Relaxed structures: Mo3Al8

In Mo3Al8, one Al atom in 24 (site 2 of 4) was replaced by Si, Cd or Sn. All runs used one cell of 33 atoms, in which the atoms and the lattice relaxed.

Mo3Al8 (C2/m), relaxed in SG4 (VASP):
{"group": "C2/m", "cell": {"a": 9.163, "b": 3.628, "c": 10.005, "beta": 100.86}, "sites": [["Al", "4i", 0.0398, 0.5, 0.8207], ["Al", "4i", 0.1318, 0.5, 0.4582], ["Al", "4i", 0.1865, 0, 0.2776], ["Al", "4i", 0.2277, 0.5, 0.0902], ["Mo", "2a", 0, 0, 0], ["Mo", "4i", 0.0943, 0, 0.659]]}

Si substituting for Al (site 2 of 4) in Mo3Al8 (C2/m), 1 in 24, relaxed in r2SCAN (our DFT code):
33
Lattice="4.5674 -5.4552 -0.0056 -4.5674 -5.4552 0.0056 1.8988 0 -9.8273" pbc="T T T"
Al -0.752 -7.258 -8.952
Al -0.752 -3.652 -8.952
Al 3.808 -5.455 -8.939
Al 1.204 -9.091 -8.07
Al 1.204 -1.819 -8.07
Al 1.235 -5.455 -8.02
Al 3.072 -7.283 -7.098
Al -1.502 -5.455 -7.093
Al 3.072 -3.627 -7.098
Mo 0.376 -7.275 -6.477
Mo 4.946 -5.455 -6.474
Mo 0.376 -3.635 -6.477
Al 2.232 -9.099 -5.323
Al 2.242 -5.455 -5.325
Al 2.232 -1.812 -5.323
Al -0.339 -9.084 -4.502
Al -0.334 -5.455 -4.501
Al -0.339 -1.826 -4.502
Mo 1.521 -7.275 -3.35
Mo -3.036 -5.455 -3.291
Mo 1.521 -3.636 -3.35
Al -1.175 -7.27 -2.714
Al 3.402 -5.455 -2.737
Al -1.175 -3.641 -2.714
Al 0.676 -9.068 -1.773
Al 0.717 -5.455 -1.778
Al 0.676 -1.843 -1.773
Al 2.655 -7.26 -0.887
Si -1.912 -5.455 -0.893
Al 2.655 -3.651 -0.887
Mo -0.031 -7.238 -0.021
Mo -4.529 -5.455 -0.018
Mo -0.031 -3.672 -0.021

Si substituting for Al (site 2 of 4) in Mo3Al8 (C2/m), 1 in 24, relaxed in PBEsol (our DFT code):
33
Lattice="4.5629 -5.4442 -0.0035 -4.5629 -5.4442 0.0035 1.8923 0 -9.8093" pbc="T T T"
Al -0.757 -7.245 -8.936
Al 3.799 -5.444 -8.921
Al -0.757 -3.644 -8.936
Al 1.195 -9.073 -8.06
Al 1.195 -1.816 -8.06
Al 1.22 -5.444 -8.011
Al 3.065 -7.267 -7.083
Al -1.504 -5.444 -7.082
Al 3.065 -3.621 -7.083
Mo 0.374 -7.261 -6.462
Mo 4.94 -5.444 -6.458
Mo 0.374 -3.627 -6.462
Al 2.225 -9.08 -5.311
Al 2.235 -5.444 -5.314
Al 2.225 -1.808 -5.311
Al -0.338 -9.067 -4.494
Al -0.334 -5.444 -4.494
Al -0.338 -1.822 -4.494
Mo 1.517 -7.26 -3.348
Mo -3.035 -5.444 -3.289
Mo 1.517 -3.628 -3.348
Al -1.174 -7.256 -2.71
Al 3.399 -5.444 -2.73
Al -1.174 -3.632 -2.71
Al 0.683 -9.049 -1.763
Al 0.717 -5.444 -1.775
Al 0.683 -1.839 -1.763
Al 2.653 -7.246 -0.886
Si -1.91 -5.444 -0.892
Al 2.653 -3.643 -0.886
Mo -0.032 -7.22 -0.022
Mo -4.525 -5.444 -0.021
Mo -0.032 -3.669 -0.022

Si substituting for Al (site 2 of 4) in Mo3Al8 (C2/m), 1 in 24, relaxed in SG4 (VASP):
33
Lattice="4.5619 -5.4466 -0.0045 -4.5619 -5.4466 0.0045 1.8942 0 -9.8084" pbc="T T T"
Al -0.755 -7.248 -8.935
Al 3.8 -5.447 -8.92
Al -0.755 -3.645 -8.935
Al 1.197 -9.077 -8.059
Al 1.197 -1.817 -8.059
Al 1.22 -5.447 -8.011
Al 3.065 -7.27 -7.085
Al -1.502 -5.447 -7.082
Al 3.065 -3.623 -7.085
Mo 0.375 -7.264 -6.459
Mo 4.941 -5.447 -6.456
Mo 0.375 -3.629 -6.459
Al 2.228 -9.084 -5.312
Al 2.237 -5.447 -5.315
Al 2.228 -1.809 -5.312
Al -0.339 -9.071 -4.492
Al -0.335 -5.447 -4.492
Al -0.339 -1.823 -4.492
Mo 1.517 -7.264 -3.349
Mo -3.034 -5.447 -3.29
Mo 1.517 -3.63 -3.349
Al -1.173 -7.259 -2.708
Al 3.399 -5.447 -2.729
Al -1.173 -3.634 -2.708
Al 0.685 -9.053 -1.763
Al 0.716 -5.447 -1.776
Al 0.685 -1.84 -1.763
Al 2.653 -7.249 -0.886
Si -1.909 -5.447 -0.892
Al 2.653 -3.644 -0.886
Mo -0.033 -7.223 -0.022
Mo -4.523 -5.447 -0.02
Mo -0.033 -3.671 -0.022

Si substituting for Al (site 2 of 4) in Mo3Al8 (C2/m), 1 in 24, relaxed in HSE06 (our DFT code):
33
Lattice="4.5624 -5.4318 0.0018 -4.5624 -5.4318 -0.0018 1.8807 0 -9.8295" pbc="T T T"
Al -0.766 -7.228 -8.957
Al -0.766 -3.636 -8.957
Al 3.787 -5.432 -8.937
Al 1.19 -9.052 -8.074
Al 1.19 -1.811 -8.074
Al 1.216 -5.432 -8.027
Al 3.061 -7.251 -7.086
Al -1.507 -5.432 -7.09
Al 3.061 -3.613 -7.086
Mo 0.366 -7.244 -6.489
Mo 4.933 -5.432 -6.478
Mo 0.366 -3.62 -6.489
Al 2.212 -9.059 -5.317
Al 2.221 -5.432 -5.32
Al 2.212 -1.805 -5.317
Al -0.336 -9.045 -4.509
Al -0.333 -5.432 -4.507
Al -0.336 -1.818 -4.509
Mo 1.513 -7.243 -3.341
Mo -3.038 -5.432 -3.289
Mo 1.513 -3.62 -3.341
Al -1.181 -7.241 -2.726
Al 3.391 -5.432 -2.743
Al -1.181 -3.623 -2.726
Al 0.677 -9.029 -1.769
Al 0.709 -5.432 -1.779
Al 0.677 -1.835 -1.769
Al 2.651 -7.228 -0.885
Si -1.91 -5.432 -0.895
Al 2.651 -3.636 -0.885
Mo -0.033 -7.209 -0.023
Mo -4.524 -5.432 -0.025
Mo -0.033 -3.654 -0.023

Cd substituting for Al (site 2 of 4) in Mo3Al8 (C2/m), 1 in 24, relaxed in r2SCAN (our DFT code):
33
Lattice="4.6161 -5.4675 0.0019 -4.6161 -5.4675 -0.0019 1.9024 0 -9.8387" pbc="T T T"
Mo 1.963 -7.34 -9.807
Mo 6.456 -5.468 -9.815
Mo 1.963 -3.595 -9.807
Al 3.841 -5.468 -8.955
Al -0.784 -7.297 -8.934
Al -0.784 -3.638 -8.934
Al 1.186 -9.116 -8.062
Al 1.21 -5.468 -8.08
Al 1.186 -1.819 -8.062
Al 3.109 -7.288 -7.127
Al -1.503 -5.468 -7.114
Al 3.109 -3.647 -7.127
Mo 0.392 -7.285 -6.473
Mo 4.999 -5.468 -6.458
Mo 0.392 -3.65 -6.473
Al 2.242 -9.086 -5.342
Al 2.236 -5.468 -5.331
Al 2.242 -1.849 -5.342
Al -0.346 -9.105 -4.515
Al -0.346 -5.468 -4.507
Al -0.346 -1.83 -4.515
Mo -3.14 -5.468 -3.465
Mo 1.505 -7.291 -3.359
Mo 1.505 -3.644 -3.359
Al -1.205 -7.297 -2.75
Al 3.396 -5.468 -2.719
Al -1.205 -3.638 -2.75
Al 0.705 -9.133 -1.774
Al 0.705 -1.802 -1.774
Al 0.719 -5.468 -1.742
Al 2.69 -7.307 -0.874
Cd -1.923 -5.468 -0.874
Al 2.69 -3.628 -0.874

Cd substituting for Al (site 2 of 4) in Mo3Al8 (C2/m), 1 in 24, relaxed in PBEsol (our DFT code):
33
Lattice="4.6095 -5.4536 0.0041 -4.6095 -5.4536 -0.0041 1.8949 0 -9.8208" pbc="T T T"
Mo 1.955 -7.322 -9.79
Mo 6.442 -5.454 -9.795
Mo 1.955 -3.585 -9.79
Al -0.786 -7.277 -8.921
Al 3.83 -5.454 -8.937
Al -0.786 -3.63 -8.921
Al 1.199 -5.454 -8.073
Al 1.182 -9.093 -8.05
Al 1.182 -1.814 -8.05
Al 3.102 -7.269 -7.112
Al -1.504 -5.454 -7.103
Al 3.102 -3.638 -7.112
Mo 0.391 -7.266 -6.459
Mo 0.391 -3.641 -6.459
Mo 4.993 -5.454 -6.446
Al 2.234 -9.067 -5.329
Al 2.228 -5.454 -5.32
Al 2.234 -1.84 -5.329
Al -0.345 -9.085 -4.509
Al -0.346 -5.454 -4.501
Al -0.345 -1.822 -4.509
Mo -3.141 -5.454 -3.457
Mo 1.497 -7.272 -3.355
Mo 1.497 -3.635 -3.355
Al -1.207 -7.278 -2.745
Al 3.389 -5.454 -2.713
Al -1.207 -3.629 -2.745
Al 0.708 -9.111 -1.766
Al 0.708 -1.796 -1.766
Al 0.71 -5.454 -1.738
Al 2.686 -7.286 -0.872
Cd -1.92 -5.454 -0.874
Al 2.686 -3.621 -0.872

Cd substituting for Al (site 2 of 4) in Mo3Al8 (C2/m), 1 in 24, relaxed in SG4 (VASP):
33
Lattice="4.6094 -5.457 0.0034 -4.6094 -5.457 -0.0034 1.8965 0 -9.8213" pbc="T T T"
Mo 1.957 -7.327 -9.79
Mo 6.444 -5.457 -9.796
Mo 1.957 -3.587 -9.79
Al -0.785 -7.282 -8.919
Al 3.832 -5.457 -8.939
Al -0.785 -3.632 -8.919
Al 1.201 -5.457 -8.072
Al 1.182 -9.099 -8.049
Al 1.182 -1.815 -8.049
Al 3.102 -7.273 -7.114
Al -1.504 -5.457 -7.103
Al 3.102 -3.641 -7.114
Mo 0.391 -7.271 -6.457
Mo 0.391 -3.644 -6.457
Mo 4.994 -5.457 -6.443
Al 2.237 -9.071 -5.331
Al 2.231 -5.457 -5.322
Al 2.237 -1.843 -5.331
Al -0.347 -9.089 -4.508
Al -0.346 -5.457 -4.499
Al -0.347 -1.825 -4.508
Mo -3.139 -5.457 -3.462
Mo 1.499 -7.277 -3.356
Mo 1.499 -3.637 -3.356
Al -1.205 -7.283 -2.744
Al 3.391 -5.457 -2.712
Al -1.205 -3.631 -2.744
Al 0.708 -9.116 -1.767
Al 0.708 -1.798 -1.767
Al 0.712 -5.457 -1.738
Al 2.686 -7.292 -0.872
Cd -1.92 -5.457 -0.874
Al 2.686 -3.622 -0.872

Cd substituting for Al (site 2 of 4) in Mo3Al8 (C2/m), 1 in 24, relaxed in HSE06 (our DFT code):
33
Lattice="4.6172 -5.4395 0.0082 -4.6172 -5.4395 -0.0082 1.8893 0 -9.8401" pbc="T T T"
Mo 1.956 -7.302 -9.804
Mo 6.441 -5.44 -9.812
Mo 1.956 -3.577 -9.804
Al 3.833 -5.44 -8.953
Al -0.799 -7.262 -8.936
Al -0.799 -3.617 -8.936
Al 1.177 -9.072 -8.066
Al 1.197 -5.44 -8.088
Al 1.177 -1.807 -8.066
Al 3.104 -7.247 -7.121
Al -1.502 -5.44 -7.103
Al 3.104 -3.632 -7.121
Mo 0.386 -7.249 -6.488
Mo 4.996 -5.44 -6.453
Mo 0.386 -3.63 -6.488
Al 2.224 -9.024 -5.338
Al 2.214 -5.44 -5.327
Al 2.224 -1.855 -5.338
Al -0.341 -9.046 -4.522
Al -0.336 -5.44 -4.514
Al -0.341 -1.833 -4.522
Mo -3.155 -5.44 -3.472
Mo 1.497 -7.255 -3.345
Mo 1.497 -3.624 -3.345
Al -1.216 -7.259 -2.764
Al -1.216 -3.62 -2.764
Al 3.381 -5.44 -2.729
Al 0.706 -9.086 -1.769
Al 0.706 -1.793 -1.769
Al 0.709 -5.44 -1.739
Al 2.691 -7.271 -0.871
Cd -1.924 -5.44 -0.878
Al 2.691 -3.608 -0.871

Sn substituting for Al (site 2 of 4) in Mo3Al8 (C2/m), 1 in 24, relaxed in r2SCAN (our DFT code):
33
Lattice="4.6039 -5.4711 0.0004 -4.6039 -5.4711 -0.0004 1.901 0 -9.9146" pbc="T T T"
Mo 1.925 -7.312 -9.888
Mo 6.484 -5.471 -9.905
Mo 1.925 -3.63 -9.888
Al -0.792 -7.341 -8.963
Al 3.839 -5.471 -9.014
Al -0.792 -3.601 -8.963
Al 1.201 -9.122 -8.121
Al 1.259 -5.471 -8.066
Al 1.201 -1.821 -8.121
Al -1.513 -5.471 -7.161
Al 3.088 -7.287 -7.141
Al 3.088 -3.656 -7.141
Mo 0.374 -7.298 -6.527
Mo 4.982 -5.471 -6.535
Mo 0.374 -3.644 -6.527
Al 2.24 -9.12 -5.387
Al 2.239 -5.471 -5.361
Al 2.24 -1.823 -5.387
Al -0.339 -9.146 -4.567
Al -0.339 -5.471 -4.556
Al -0.339 -1.796 -4.567
Mo 1.525 -7.296 -3.385
Mo -3.091 -5.471 -3.403
Mo 1.525 -3.646 -3.385
Al -1.181 -7.32 -2.843
Al 3.41 -5.471 -2.754
Al -1.181 -3.622 -2.843
Al 0.621 -9.095 -1.826
Al 0.792 -5.471 -1.762
Al 0.621 -1.847 -1.826
Al 2.676 -7.317 -0.884
Sn -1.919 -5.471 -0.879
Al 2.676 -3.625 -0.884

Sn substituting for Al (site 2 of 4) in Mo3Al8 (C2/m), 1 in 24, relaxed in PBEsol (our DFT code):
33
Lattice="4.5985 -5.4579 0.0026 -4.5985 -5.4579 -0.0026 1.8941 0 -9.8947" pbc="T T T"
Mo 1.918 -7.294 -9.868
Mo 6.472 -5.458 -9.884
Mo 1.918 -3.621 -9.868
Al 3.828 -5.458 -8.995
Al -0.796 -7.323 -8.946
Al -0.796 -3.592 -8.946
Al 1.193 -9.1 -8.109
Al 1.242 -5.458 -8.058
Al 1.193 -1.816 -8.109
Al 3.08 -7.267 -7.125
Al -1.514 -5.458 -7.147
Al 3.08 -3.649 -7.125
Mo 0.373 -7.281 -6.51
Mo 4.976 -5.458 -6.516
Mo 0.373 -3.635 -6.51
Al 2.234 -9.096 -5.375
Al 2.234 -1.819 -5.375
Al 2.231 -5.458 -5.348
Al -0.337 -9.126 -4.559
Al -0.337 -1.79 -4.559
Al -0.339 -5.458 -4.547
Mo 1.52 -7.278 -3.382
Mo -3.09 -5.458 -3.402
Mo 1.52 -3.638 -3.382
Al -1.181 -7.305 -2.838
Al -1.181 -3.611 -2.838
Al 3.405 -5.458 -2.746
Al 0.631 -9.073 -1.814
Al 0.785 -5.458 -1.759
Al 0.631 -1.843 -1.814
Al 2.673 -7.299 -0.883
Sn -1.916 -5.458 -0.879
Al 2.673 -3.617 -0.883

Sn substituting for Al (site 2 of 4) in Mo3Al8 (C2/m), 1 in 24, relaxed in SG4 (VASP):
33
Lattice="4.5977 -5.4599 0.0011 -4.5977 -5.4599 -0.0011 1.8971 0 -9.8948" pbc="T T T"
Mo 1.92 -7.297 -9.869
Mo 6.475 -5.46 -9.885
Mo 1.92 -3.623 -9.869
Al 3.831 -5.46 -8.996
Al -0.793 -7.326 -8.945
Al -0.793 -3.594 -8.945
Al 1.194 -9.103 -8.109
Al 1.243 -5.46 -8.059
Al 1.194 -1.817 -8.109
Al 3.082 -7.269 -7.128
Al -1.512 -5.46 -7.148
Al 3.082 -3.65 -7.128
Mo 0.375 -7.283 -6.509
Mo 4.977 -5.46 -6.516
Mo 0.375 -3.636 -6.509
Al 2.237 -9.1 -5.376
Al 2.237 -1.82 -5.376
Al 2.234 -5.46 -5.349
Al -0.338 -9.128 -4.558
Al -0.338 -1.792 -4.558
Al -0.339 -5.46 -4.546
Mo 1.521 -7.281 -3.384
Mo -3.088 -5.46 -3.402
Mo 1.521 -3.639 -3.384
Al -1.179 -7.307 -2.835
Al -1.179 -3.613 -2.835
Al 3.406 -5.46 -2.746
Al 0.633 -9.077 -1.814
Al 0.784 -5.46 -1.76
Al 0.633 -1.843 -1.814
Al 2.673 -7.302 -0.885
Sn -1.916 -5.46 -0.879
Al 2.673 -3.618 -0.885

Sn substituting for Al (site 2 of 4) in Mo3Al8 (C2/m), 1 in 24, relaxed in HSE06 (our DFT code):
33
Lattice="4.5997 -5.4444 0.0071 -4.5997 -5.4444 -0.0071 1.8848 0 -9.9191" pbc="T T T"
Mo 1.91 -7.269 -9.89
Mo 6.464 -5.444 -9.904
Mo 1.91 -3.62 -9.89
Al -0.806 -7.307 -8.97
Al 3.822 -5.444 -9.014
Al -0.806 -3.582 -8.97
Al 1.19 -9.076 -8.129
Al 1.238 -5.444 -8.074
Al 1.19 -1.813 -8.129
Al -1.519 -5.444 -7.159
Al 3.079 -7.248 -7.133
Al 3.079 -3.641 -7.133
Mo 0.365 -7.263 -6.538
Mo 4.971 -5.444 -6.54
Mo 0.365 -3.626 -6.538
Al 2.221 -9.074 -5.385
Al 2.219 -5.444 -5.356
Al 2.221 -1.815 -5.385
Al -0.334 -9.104 -4.575
Al -0.336 -5.444 -4.565
Al -0.334 -1.784 -4.575
Mo 1.518 -7.26 -3.378
Mo -3.096 -5.444 -3.401
Mo 1.518 -3.629 -3.378
Al -1.189 -7.286 -2.859
Al -1.189 -3.603 -2.859
Al 3.4 -5.444 -2.758
Al 0.625 -9.047 -1.819
Al 0.778 -5.444 -1.768
Al 0.625 -1.842 -1.819
Al 2.674 -7.28 -0.881
Sn -1.918 -5.444 -0.882
Al 2.674 -3.609 -0.881
